Relaxed structures from a DFT study of B on N's site in AlN (P63mc)

They can include metastable forms and reference structures, such as a clean host or a free molecule. Learned potentials proposed many of the starting structures, and made any amorphous part.

A periodic cell (Al78BN77, charge +2), relaxed in r2SCAN:
156
Lattice="10.8748 2.6908 4.9791 6.2141 5.3816 -9.9581 -1.5535 8.0724 9.9581" pbc="T T T"
Al 7.699 6.2 -7.344
N 10.863 6.299 -5.577
N 4.659 6.275 -5.529
N 7.773 6.272 -5.506
Al 4.671 4.464 -4.962
Al 12.442 7.187 -4.967
Al 6.209 7.166 -4.926
Al 9.334 7.173 -4.919
N 4.685 4.491 -3.08
N 7.779 4.475 -3.055
N 12.435 7.174 -3.07
N 15.545 7.178 -3.067
N 7.778 9.859 -3.052
N 14 9.871 -3.062
N 6.221 7.173 -3.05
N 9.331 7.171 -3.045
N 10.894 9.875 -3.048
Al 3.128 3.593 -2.544
Al 6.224 3.583 -2.472
Al 4.666 6.279 -2.473
Al 7.773 6.269 -2.464
Al 10.887 6.268 -2.474
Al 13.979 6.257 -2.491
Al 6.218 8.968 -2.464
Al 9.336 8.972 -2.466
Al 12.429 8.966 -2.47
Al 15.439 8.907 -2.405
N 3.148 3.605 -0.652
N 6.233 3.59 -0.572
N 4.67 6.278 -0.577
N 7.774 6.27 -0.575
N 10.889 6.275 -0.582
N 13.994 6.274 -0.596
N 6.22 8.97 -0.573
N 9.333 8.974 -0.579
N 12.439 8.976 -0.58
N 4.665 11.652 -0.584
N 7.777 11.651 -0.582
N 10.877 11.672 -0.571
N 13.985 11.662 -0.574
Al 3.077 1.801 -0.136
Al 4.683 4.489 -0.011
Al 7.793 4.48 0.015
Al 10.889 4.475 -0.014
Al 3.115 7.168 -0.005
Al 6.225 7.176 0.005
Al 9.324 7.179 -0.013
Al 12.442 7.179 -0.009
Al 4.663 9.86 0.005
Al 7.776 9.863 0.007
Al 10.88 9.874 0.011
Al 13.971 9.878 0.035
Al 6.22 12.539 -0.029
Al 9.318 12.564 -0.001
Al 12.428 12.566 0.019
B 1.61 2.716 1.419
N 6.189 1.812 1.913
N 2.921 1.928 1.882
N 1.585 4.248 1.879
N 4.705 4.499 1.906
N 7.806 4.487 1.925
N 10.899 4.49 1.881
N 3.109 7.131 1.899
N 6.225 7.184 1.903
N 9.305 7.199 1.872
N 12.445 7.189 1.883
N 4.66 9.856 1.905
N 7.764 9.884 1.906
N 10.874 9.883 1.911
N 13.985 9.872 1.923
N 6.191 12.581 1.89
N 9.293 12.593 1.905
N 12.424 12.571 1.919
N 15.534 12.553 1.928
Al 10.865 6.306 2.4
Al 6.262 3.603 2.511
Al 9.368 3.606 2.52
Al 1.563 6.264 2.483
Al 4.693 6.296 2.504
Al 7.779 6.29 2.493
Al 3.111 8.948 2.486
Al 6.221 8.973 2.498
Al 9.319 8.982 2.488
Al 12.428 8.978 2.487
Al 4.655 11.637 2.5
Al 7.76 11.665 2.498
Al 10.867 11.676 2.496
Al 13.977 11.664 2.511
Al 9.328 14.359 2.5
Al 12.432 14.364 2.502
Al 3.259 3.667 2.638
N 10.835 6.354 4.269
N 0.002 3.584 4.449
N 6.258 3.601 4.411
N 1.565 6.234 4.361
N 4.672 6.274 4.4
N 7.769 6.288 4.395
N 3.116 8.951 4.382
N 6.217 8.973 4.396
N 9.315 8.984 4.391
N 12.434 8.958 4.401
N 4.668 11.657 4.393
N 7.765 11.672 4.393
N 10.876 11.669 4.396
N 13.979 11.656 4.406
N 12.446 14.377 4.402
N 3.143 3.593 4.461
N 9.437 3.649 4.465
Al 11.086 4.599 4.839
Al 12.425 7.138 4.84
Al 9.317 7.188 4.945
Al 1.567 4.48 5.032
Al 4.715 4.502 5.031
Al 7.826 4.506 4.992
Al 3.114 7.163 4.979
Al 6.221 7.184 4.987
Al 1.566 9.855 4.958
Al 4.663 9.857 4.985
Al 7.766 9.872 4.981
Al 10.876 9.864 4.966
Al 6.216 12.529 5.024
Al 9.322 12.56 4.984
Al 12.434 12.568 4.981
Al 14.016 15.275 4.985
N 0.01 7.137 6.839
N 9.334 7.138 6.867
N 3.109 7.171 6.879
N 6.219 7.178 6.889
N 10.89 9.817 6.873
N 1.575 9.864 6.853
N 4.669 9.865 6.885
N 7.777 9.854 6.881
N 9.334 12.548 6.881
N 12.435 12.541 6.88
Al 0.024 8.935 7.376
Al 1.56 6.274 7.479
Al 4.663 6.29 7.491
Al 7.753 6.281 7.489
Al 3.118 8.967 7.462
Al 6.218 8.971 7.483
Al 9.318 8.955 7.47
Al 7.78 11.649 7.479
Al 10.884 11.637 7.46
Al 10.778 6.253 7.59
N 0.052 8.886 9.244
N 3.107 8.982 9.38
N 6.221 8.975 9.386
N 9.318 8.95 9.363
N 10.888 11.638 9.357
N 7.783 11.652 9.372
Al 10.878 9.838 9.934
Al 9.304 7.181 10.005
Al 4.667 9.873 9.963
Al 7.776 9.869 9.975
N 7.774 9.884 11.884
Al 9.327 8.968 12.454

A periodic cell (Al78BN77, charge +4), relaxed in r2SCAN:
156
Lattice="10.8748 2.6908 4.9791 6.2141 5.3816 -9.9581 -1.5535 8.0724 9.9581" pbc="T T T"
Al 7.817 6.13 -7.343
N 4.672 6.284 -5.572
N 10.847 6.298 -5.584
N 7.764 6.275 -5.532
Al 4.678 4.458 -4.957
Al 12.428 7.183 -4.967
Al 6.211 7.171 -4.931
Al 9.33 7.18 -4.917
N 4.684 4.499 -3.082
N 7.777 4.485 -3.055
N 6.22 7.177 -3.065
N 12.426 7.171 -3.067
N 15.529 7.152 -3.087
N 7.768 9.858 -3.06
N 10.869 9.875 -3.053
N 13.967 9.871 -3.086
N 9.328 7.174 -3.049
Al 3.137 3.601 -2.541
Al 6.227 3.584 -2.481
Al 13.951 6.224 -2.485
Al 4.669 6.286 -2.473
Al 7.77 6.276 -2.461
Al 10.874 6.266 -2.456
Al 6.212 8.968 -2.463
Al 9.319 8.97 -2.459
Al 12.38 8.963 -2.471
Al 15.237 8.793 -2.38
N 1.583 0.879 -0.634
N 3.135 3.601 -0.633
N 6.227 3.588 -0.587
N 4.67 6.287 -0.584
N 7.772 6.28 -0.576
N 10.884 6.272 -0.556
N 13.993 6.279 -0.588
N 6.217 8.974 -0.577
N 9.327 8.974 -0.575
N 12.441 8.973 -0.583
N 4.659 11.663 -0.586
N 7.769 11.661 -0.582
N 10.876 11.665 -0.578
N 13.985 11.661 -0.586
Al 3.133 1.805 -0.181
Al 4.694 4.502 -0.024
Al 7.779 4.49 -0.002
Al 10.881 4.476 0.013
Al 3.126 7.185 -0.009
Al 6.226 7.184 0.007
Al 9.318 7.183 0.001
Al 12.438 7.181 -0.001
Al 4.663 9.862 0.001
Al 7.77 9.864 0.007
Al 10.874 9.872 0.009
Al 13.966 9.89 0.034
Al 6.215 12.536 -0.022
Al 9.322 12.549 -0.005
Al 12.424 12.562 0.009
B 1.612 2.721 1.736
N 1.6 4.203 1.848
N 2.889 1.971 1.852
N 4.733 4.525 1.884
N 7.787 4.494 1.902
N 3.118 7.147 1.895
N 6.233 7.193 1.903
N 9.319 7.193 1.897
N 12.446 7.194 1.906
N 4.659 9.859 1.901
N 7.769 9.878 1.904
N 10.874 9.879 1.908
N 13.992 9.874 1.912
N 6.192 12.555 1.885
N 9.292 12.585 1.899
N 12.42 12.561 1.907
N 15.534 12.551 1.919
N 10.887 4.48 1.956
Al 9.304 3.565 2.449
Al 10.872 6.317 2.411
Al 6.263 3.603 2.498
Al 4.705 6.317 2.498
Al 7.776 6.291 2.484
Al 1.568 6.366 2.506
Al 3.115 8.963 2.489
Al 6.223 8.977 2.493
Al 9.32 8.982 2.488
Al 12.432 8.996 2.478
Al 4.65 11.626 2.503
Al 7.772 11.641 2.5
Al 10.872 11.666 2.494
Al 13.976 11.668 2.507
Al 9.408 14.319 2.516
Al 12.433 14.345 2.493
Al 3.324 3.713 2.634
N 10.877 6.305 4.347
N -0.003 3.58 4.42
N 3.132 3.597 4.441
N 6.218 3.591 4.397
N 9.322 3.583 4.397
N 1.562 6.237 4.361
N 4.67 6.275 4.391
N 7.771 6.277 4.389
N 3.112 8.954 4.385
N 6.219 8.972 4.39
N 9.321 8.973 4.391
N 12.432 8.98 4.402
N 4.668 11.658 4.39
N 7.76 11.67 4.39
N 10.862 11.669 4.392
N 13.978 11.664 4.4
N 12.416 14.354 4.394
Al 10.894 4.49 4.552
Al 12.451 7.188 4.799
Al 9.306 7.187 4.949
Al 1.565 4.483 5.033
Al 4.698 4.511 5.034
Al 7.766 4.497 4.967
Al 3.121 7.168 4.984
Al 6.219 7.186 4.981
Al 1.568 9.856 4.969
Al 4.667 9.855 4.981
Al 7.765 9.868 4.98
Al 10.864 9.875 4.967
Al 6.213 12.522 5.029
Al 9.312 12.553 4.991
Al 12.423 12.552 4.978
Al 13.98 15.23 4.962
N 0.008 7.147 6.864
N 3.103 7.168 6.878
N 6.211 7.177 6.881
N 9.308 7.157 6.859
N 10.88 9.828 6.875
N 1.576 9.867 6.878
N 4.667 9.868 6.879
N 7.77 9.869 6.88
N 12.424 12.527 6.881
N 9.326 12.554 6.887
Al 0.039 8.934 7.389
Al 3.132 8.959 7.449
Al 1.56 6.268 7.482
Al 4.659 6.289 7.486
Al 7.735 6.284 7.484
Al 6.216 8.972 7.47
Al 9.299 8.98 7.471
Al 10.867 11.649 7.477
Al 7.774 11.659 7.488
Al 10.77 6.392 7.588
N 3.121 8.968 9.376
N 6.219 8.967 9.371
N 9.324 8.95 9.362
N 10.881 11.644 9.383
N 7.781 11.656 9.389
Al 4.681 9.874 9.948
Al 9.293 7.183 10.003
Al 10.872 9.843 9.95
Al 7.77 9.859 9.956
N 4.647 9.886 11.857
N 7.768 9.854 11.859
Al 9.323 8.96 12.451

A periodic cell (Al78BN77, charge -1, atomic moments summing to 0.6 μB), relaxed in r2SCAN:
156
Lattice="10.8748 2.6908 4.9791 6.2141 5.3816 -9.9581 -1.5535 8.0724 9.9581" pbc="T T T"
Al 7.889 6.278 -7.46
N 10.891 6.274 -5.566
N 4.611 6.263 -5.545
N 7.819 6.256 -5.535
Al 6.214 7.189 -5.101
Al 4.651 4.482 -4.978
Al 9.338 7.18 -4.969
Al 12.434 7.177 -4.98
N 4.653 4.478 -3.076
N 7.76 4.482 -3.076
N 6.206 7.178 -3.129
N 9.323 7.183 -3.072
N 12.413 7.173 -3.08
N 15.499 7.158 -3.078
N 7.771 9.879 -3.057
N 10.845 9.872 -3.084
N 13.877 9.874 -3.094
Al 3.099 3.586 -2.486
Al 6.207 3.586 -2.495
Al 4.664 6.284 -2.516
Al 7.751 6.288 -2.522
Al 10.865 6.277 -2.489
Al 13.965 6.272 -2.487
Al 6.207 8.965 -2.518
Al 9.31 8.973 -2.482
Al 12.379 8.967 -2.486
Al 15.419 8.983 -2.492
N 1.592 0.871 -0.658
N 3.098 3.585 -0.587
N 6.205 3.589 -0.596
N 4.659 6.28 -0.605
N 7.756 6.287 -0.613
N 10.868 6.279 -0.593
N 13.97 6.276 -0.591
N 6.208 8.968 -0.604
N 9.316 8.968 -0.586
N 12.409 8.969 -0.585
N 4.662 11.672 -0.581
N 7.775 11.657 -0.586
N 10.875 11.658 -0.591
N 13.979 11.664 -0.585
Al 3.107 1.786 -0.004
Al 4.65 4.488 -0.003
Al 7.754 4.497 -0.019
Al 10.871 4.486 -0.012
Al 3.107 7.171 -0.003
Al 6.208 7.179 -0.007
Al 9.311 7.173 -0.01
Al 12.421 7.175 -0.001
Al 4.662 9.874 -0.003
Al 7.761 9.863 -0.004
Al 10.864 9.865 0.005
Al 13.962 9.87 0.012
Al 6.224 12.568 0.008
Al 9.324 12.558 0
N 3.212 1.798 1.888
N 1.561 4.532 1.915
N 4.656 4.491 1.896
N 7.755 4.494 1.875
N 10.872 4.477 1.88
N 3.117 7.195 1.896
N 6.214 7.181 1.896
N 9.32 7.168 1.888
N 12.423 7.171 1.895
N 4.665 9.886 1.898
N 7.778 9.852 1.897
N 10.874 9.86 1.904
N 13.967 9.87 1.91
N 6.26 12.53 1.904
N 9.34 12.549 1.901
N 12.427 12.557 1.899
N 15.516 12.57 1.925
B 0.011 1.804 1.954
Al 3.093 3.583 2.485
Al 6.21 3.59 2.479
Al 9.304 3.583 2.452
Al 1.564 6.306 2.492
Al 4.661 6.282 2.484
Al 7.767 6.279 2.486
Al 10.87 6.268 2.483
Al 3.114 8.986 2.482
Al 6.213 8.976 2.484
Al 9.325 8.954 2.492
Al 12.424 8.959 2.499
Al 7.79 11.641 2.492
Al 4.664 11.699 2.483
Al 10.883 11.652 2.493
Al 13.975 11.662 2.5
Al 9.372 14.345 2.492
Al 12.444 14.351 2.49
N 9.275 3.561 4.318
N 3.101 3.591 4.391
N 6.201 3.585 4.377
N 1.565 6.299 4.392
N 4.663 6.283 4.386
N 7.769 6.278 4.387
N 10.871 6.262 4.37
N 3.113 8.978 4.382
N 6.215 8.97 4.385
N 9.326 8.958 4.39
N 12.425 8.96 4.395
N 7.779 11.648 4.392
N 4.66 11.669 4.387
N 10.877 11.655 4.392
N 13.98 11.66 4.396
N 12.428 14.343 4.388
N -0.006 3.672 4.49
Al 10.868 4.411 4.927
Al 1.567 4.511 5.008
Al 4.655 4.486 4.973
Al 7.762 4.479 4.97
Al 3.115 7.188 4.978
Al 6.219 7.176 4.98
Al 9.334 7.156 4.998
Al 12.409 7.155 5
Al 1.555 9.869 4.968
Al 4.664 9.876 4.97
Al 7.774 9.858 4.978
Al 10.875 9.86 4.982
Al 6.223 12.549 4.982
Al 9.324 12.554 4.98
Al 12.427 12.556 4.982
Al 13.975 15.258 4.984
N 0.002 7.167 6.863
N 3.108 7.182 6.877
N 6.211 7.181 6.878
N 9.301 7.227 6.892
N 1.561 9.871 6.86
N 4.66 9.868 6.87
N 7.758 9.882 6.875
N 10.873 9.879 6.881
N 9.317 12.558 6.879
N 12.421 12.554 6.879
Al 0.01 8.964 7.434
Al 1.554 6.287 7.476
Al 4.659 6.281 7.466
Al 7.774 6.278 7.466
Al 3.108 8.974 7.464
Al 6.212 8.972 7.462
Al 9.31 8.996 7.471
Al 7.759 11.668 7.466
Al 10.871 11.665 7.469
Al 10.864 6.361 7.579
N 3.118 8.966 9.359
N 6.211 8.969 9.36
N 9.312 8.989 9.368
N 7.758 11.668 9.364
N 10.873 11.662 9.366
Al 7.761 9.873 9.948
Al 6.212 7.176 9.955
Al 9.299 7.204 9.99
Al 4.662 9.869 9.953
Al 10.875 9.865 9.951
N 7.772 9.86 11.838
N 4.693 9.868 11.85
Al 9.323 8.982 12.457

A periodic cell (Al78BN77, charge +1, atomic moments summing to 1.7 μB), relaxed in r2SCAN:
156
Lattice="10.8748 2.6908 4.9791 6.2141 5.3816 -9.9581 -1.5535 8.0724 9.9581" pbc="T T T"
Al 7.95 6.177 -7.389
N 10.88 6.278 -5.56
N 4.638 6.268 -5.535
N 7.789 6.268 -5.533
Al 4.659 4.464 -4.951
Al 6.213 7.177 -4.99
Al 12.432 7.176 -4.971
Al 9.343 7.185 -4.95
N 4.658 4.483 -3.063
N 7.762 4.485 -3.061
N 15.514 7.143 -3.078
N 6.21 7.179 -3.09
N 9.32 7.178 -3.062
N 12.42 7.173 -3.068
N 7.764 9.867 -3.066
N 10.857 9.87 -3.078
N 13.94 9.866 -3.08
Al 3.105 3.587 -2.482
Al 6.21 3.585 -2.476
Al 13.956 6.248 -2.481
Al 4.661 6.281 -2.484
Al 7.759 6.283 -2.486
Al 10.867 6.274 -2.473
Al 6.209 8.969 -2.484
Al 9.313 8.973 -2.476
Al 12.385 8.967 -2.482
Al 15.354 8.867 -2.413
N 1.58 0.883 -0.625
N 3.103 3.587 -0.581
N 6.208 3.586 -0.582
N 4.661 6.28 -0.587
N 7.76 6.283 -0.59
N 10.873 6.279 -0.572
N 13.981 6.277 -0.586
N 6.211 8.97 -0.586
N 9.319 8.972 -0.583
N 12.421 8.974 -0.585
N 4.662 11.665 -0.581
N 7.769 11.659 -0.585
N 10.872 11.661 -0.586
N 13.98 11.662 -0.582
Al 3.118 1.795 -0.003
Al 1.559 4.494 -0.004
Al 4.66 4.488 0.007
Al 7.756 4.492 -0.003
Al 10.873 4.484 0.008
Al 3.112 7.18 0.003
Al 6.21 7.178 0.008
Al 9.311 7.18 -0.003
Al 12.43 7.18 0.001
Al 4.662 9.867 0.008
Al 7.764 9.864 0.004
Al 10.866 9.87 0.009
Al 13.959 9.879 0.028
Al 6.22 12.55 -0.002
Al 9.321 12.557 0.004
Al 12.42 12.559 0.006
B 0.001 1.794 1.879
N 3.149 1.793 1.902
N 1.572 4.521 1.9
N 4.656 4.486 1.907
N 7.756 4.49 1.895
N 10.875 4.484 1.925
N 3.119 7.188 1.902
N 6.214 7.176 1.906
N 9.315 7.179 1.895
N 12.436 7.185 1.897
N 4.665 9.873 1.907
N 7.771 9.856 1.903
N 10.875 9.864 1.907
N 13.98 9.873 1.915
N 6.237 12.527 1.902
N 9.328 12.554 1.906
N 12.428 12.554 1.906
N 15.53 12.562 1.916
Al 9.295 3.576 2.448
Al 10.875 6.306 2.448
Al 3.111 3.592 2.5
Al 6.209 3.588 2.491
Al 1.572 6.318 2.495
Al 4.664 6.282 2.494
Al 7.765 6.281 2.488
Al 3.114 8.976 2.493
Al 6.215 8.967 2.494
Al 9.322 8.968 2.493
Al 12.429 8.976 2.499
Al 7.794 11.63 2.499
Al 4.663 11.657 2.503
Al 10.88 11.656 2.499
Al 13.979 11.664 2.506
Al 9.363 14.343 2.5
Al 12.433 14.345 2.496
N -0.002 3.614 4.421
N 3.104 3.587 4.397
N 6.21 3.586 4.392
N 9.294 3.573 4.353
N 1.56 6.282 4.391
N 4.662 6.28 4.392
N 7.769 6.277 4.393
N 10.875 6.31 4.353
N 3.111 8.971 4.39
N 6.216 8.969 4.394
N 9.321 8.972 4.394
N 12.43 8.974 4.397
N 4.661 11.663 4.399
N 7.77 11.658 4.396
N 10.874 11.659 4.397
N 13.982 11.665 4.4
N 12.428 14.347 4.396
Al 10.874 4.485 4.706
Al 1.571 4.498 5.005
Al 4.66 4.49 4.982
Al 7.757 4.487 4.973
Al 3.114 7.18 4.986
Al 6.213 7.176 4.984
Al 9.314 7.182 4.973
Al 1.56 9.863 4.979
Al 4.664 9.862 4.985
Al 7.766 9.864 4.986
Al 10.874 9.867 4.985
Al 6.217 12.536 5.009
Al 9.324 12.555 4.989
Al 12.427 12.552 4.987
Al 13.98 15.24 4.976
N 0.003 7.165 6.875
N 3.105 7.178 6.884
N 6.213 7.176 6.884
N 9.299 7.21 6.878
N 1.563 9.87 6.876
N 4.661 9.869 6.883
N 7.757 9.88 6.885
N 10.873 9.87 6.888
N 12.422 12.544 6.887
N 9.317 12.558 6.889
Al 0.024 8.955 7.429
Al 1.558 6.277 7.476
Al 4.657 6.282 7.473
Al 7.759 6.283 7.479
Al 10.873 6.488 7.543
Al 3.113 8.97 7.471
Al 6.21 8.97 7.471
Al 9.304 9.006 7.474
Al 7.762 11.668 7.484
Al 10.867 11.661 7.48
N 3.11 8.969 9.371
N 6.212 8.969 9.369
N 9.318 8.972 9.371
N 7.763 11.662 9.385
N 10.873 11.659 9.383
Al 9.301 7.188 9.986
Al 4.663 9.867 9.963
Al 7.761 9.864 9.959
Al 10.876 9.86 9.958
N 4.676 9.868 11.862
N 7.768 9.857 11.855
Al 9.322 8.973 12.455

A periodic cell (Al78BN77, charge +3, atomic moments summing to 0.5 μB), relaxed in r2SCAN:
156
Lattice="10.8748 2.6908 4.9791 6.2141 5.3816 -9.9581 -1.5535 8.0724 9.9581" pbc="T T T"
Al 7.791 6.164 -7.339
N 4.671 6.283 -5.558
N 10.855 6.3 -5.582
N 7.769 6.275 -5.517
Al 4.678 4.46 -4.958
Al 12.435 7.186 -4.971
Al 6.213 7.172 -4.925
Al 9.334 7.179 -4.918
N 4.684 4.498 -3.081
N 7.778 4.483 -3.056
N 6.221 7.177 -3.056
N 12.431 7.174 -3.071
N 15.538 7.161 -3.078
N 7.772 9.86 -3.056
N 10.878 9.875 -3.054
N 13.979 9.874 -3.076
N 9.329 7.174 -3.048
Al 3.131 3.599 -2.538
Al 6.227 3.586 -2.475
Al 13.961 6.237 -2.487
Al 4.668 6.284 -2.469
Al 7.772 6.274 -2.46
Al 10.88 6.269 -2.464
Al 6.215 8.971 -2.461
Al 9.326 8.972 -2.461
Al 12.397 8.964 -2.471
Al 15.307 8.834 -2.391
N 1.597 0.85 -0.67
N 3.139 3.603 -0.638
N 6.23 3.592 -0.578
N 4.671 6.283 -0.579
N 7.774 6.278 -0.573
N 10.887 6.277 -0.571
N 13.995 6.28 -0.592
N 6.22 8.971 -0.574
N 9.331 8.976 -0.576
N 12.441 8.977 -0.582
N 4.665 11.659 -0.582
N 7.774 11.657 -0.582
N 10.878 11.67 -0.576
N 13.986 11.664 -0.58
Al 3.113 1.803 -0.148
Al 4.687 4.496 -0.014
Al 7.787 4.487 0.01
Al 10.886 4.478 -0.004
Al 3.121 7.178 -0.006
Al 6.226 7.181 0.01
Al 9.322 7.183 -0.003
Al 12.439 7.181 -0.002
Al 4.665 9.861 0.004
Al 7.774 9.864 0.007
Al 10.877 9.875 0.01
Al 13.969 9.887 0.034
Al 6.221 12.54 -0.025
Al 9.321 12.558 -0.004
B 1.574 2.7 1.541
N 6.194 1.813 1.905
N 2.911 1.939 1.852
N 1.585 4.239 1.85
N 4.71 4.506 1.899
N 7.798 4.49 1.918
N 10.896 4.488 1.907
N 3.112 7.138 1.897
N 6.229 7.186 1.907
N 9.317 7.196 1.888
N 12.445 7.194 1.896
N 4.66 9.857 1.903
N 7.767 9.881 1.905
N 10.876 9.884 1.909
N 13.992 9.875 1.915
N 6.192 12.569 1.89
N 9.293 12.591 1.901
N 12.424 12.569 1.912
N 15.535 12.556 1.924
Al 10.872 6.307 2.412
Al 6.261 3.603 2.503
Al 9.345 3.594 2.491
Al 1.565 6.307 2.491
Al 4.697 6.303 2.5
Al 7.78 6.292 2.489
Al 3.113 8.954 2.488
Al 6.223 8.973 2.495
Al 9.321 8.983 2.487
Al 12.431 8.99 2.482
Al 4.655 11.63 2.503
Al 7.769 11.652 2.498
Al 10.871 11.674 2.494
Al 13.977 11.669 2.509
Al 9.362 14.344 2.504
Al 12.432 14.358 2.497
Al 3.272 3.679 2.623
N 10.859 6.333 4.312
N -0.001 3.584 4.438
N 3.133 3.594 4.444
N 6.237 3.598 4.403
N 9.39 3.624 4.444
N 1.564 6.237 4.361
N 4.671 6.276 4.394
N 7.772 6.285 4.394
N 3.115 8.954 4.384
N 6.219 8.973 4.392
N 9.32 8.981 4.39
N 12.435 8.976 4.398
N 4.67 11.658 4.392
N 7.763 11.672 4.391
N 10.87 11.672 4.393
N 13.982 11.661 4.403
N 12.433 14.368 4.399
Al 10.991 4.548 4.759
Al 12.441 7.173 4.829
Al 9.313 7.192 4.948
Al 1.568 4.485 5.034
Al 4.702 4.507 5.027
Al 7.794 4.503 4.975
Al 3.118 7.167 4.981
Al 6.22 7.186 4.985
Al 1.568 9.856 4.965
Al 4.667 9.855 4.983
Al 7.767 9.871 4.98
Al 10.872 9.873 4.966
Al 6.217 12.526 5.027
Al 9.318 12.559 4.986
Al 12.431 12.561 4.977
Al 14.001 15.254 4.971
N 0.009 7.147 6.855
N 9.322 7.15 6.866
N 3.106 7.17 6.879
N 6.216 7.179 6.886
N 10.885 9.824 6.873
N 1.575 9.869 6.866
N 4.669 9.87 6.883
N 7.774 9.865 6.879
N 12.431 12.534 6.878
N 9.33 12.553 6.882
Al 0.028 8.941 7.389
Al 1.56 6.273 7.481
Al 4.661 6.29 7.485
Al 7.744 6.287 7.487
Al 3.125 8.965 7.454
Al 6.218 8.975 7.477
Al 9.307 8.973 7.471
Al 10.877 11.644 7.468
Al 7.777 11.657 7.484
Al 10.788 6.353 7.595
N 3.118 8.975 9.374
N 6.221 8.974 9.379
N 9.322 8.955 9.365
N 10.886 11.643 9.368
N 7.782 11.658 9.379
Al 10.878 9.845 9.944
Al 6.212 7.185 9.971
Al 9.298 7.187 10.006
Al 4.674 9.876 9.954
Al 7.773 9.87 9.967
N 7.772 9.875 11.876
Al 9.326 8.967 12.455

A periodic cell (Al32BN31, charge +4), relaxed in r2SCAN:
64
Lattice="7.7677 2.6908 -4.9791 -1.5535 8.0724 -4.9791 7.7677 2.6908 4.9791" pbc="T T T"
N 4.679 9.87 -8.077
N 7.78 9.877 -8.072
Al 6.225 9.011 -7.479
N 4.6 6.247 -5.61
N 3.127 8.963 -5.591
N 6.22 9.013 -5.587
N 9.355 9.02 -5.604
N 10.888 11.686 -5.587
N 7.781 6.386 -5.33
Al 7.776 4.452 -5.209
Al 6.037 7.245 -5.218
Al 9.523 7.253 -5.209
Al 3.083 7.183 -5.004
Al 4.658 9.87 -4.98
Al 7.787 9.879 -4.988
Al 10.905 9.907 -5.009
Al 12.434 12.556 -4.992
B 7.776 6.916 -3.913
N 6.476 7.111 -3.21
N 9.081 7.106 -3.209
N 4.702 4.492 -3.108
N 10.875 4.483 -3.095
N 3.167 7.189 -3.11
N 12.4 7.164 -3.104
N 10.855 9.834 -3.112
N 4.694 9.854 -3.085
N 7.777 9.887 -3.093
N 1.59 4.504 -3.009
N 13.965 9.879 -3.004
Al 3.161 3.565 -2.518
Al 10.884 6.244 -2.515
Al 1.597 6.328 -2.514
Al 4.678 6.26 -2.526
Al 12.384 8.945 -2.52
Al 3.139 8.972 -2.495
Al 6.26 9.013 -2.477
Al 9.292 9.004 -2.483
Al 10.882 11.642 -2.51
Al 6.15 3.523 -2.448
Al 9.419 3.533 -2.446
Al 7.78 5.876 -2.135
N 1.582 0.909 -0.57
N 3.199 3.569 -0.628
N 6.257 3.604 -0.572
N 9.321 3.606 -0.573
N 4.708 6.3 -0.632
N 10.845 6.291 -0.627
N 13.973 6.291 -0.58
N 6.226 8.961 -0.598
N 9.309 8.953 -0.601
N 7.776 6.247 -0.378
Al 3.151 1.789 -0.01
Al 4.709 4.507 -0.016
Al 10.895 4.494 -0.01
Al 12.411 7.17 -0.023
Al 7.771 9.863 -0.005
Al 7.789 4.42 0.141
Al 6.197 7.207 0.053
Al 9.355 7.199 0.051
N 10.894 4.487 1.882
N 7.771 4.493 2.04
Al 7.779 6.321 2.358
Al 6.182 3.565 2.495
Al 9.374 3.589 2.498
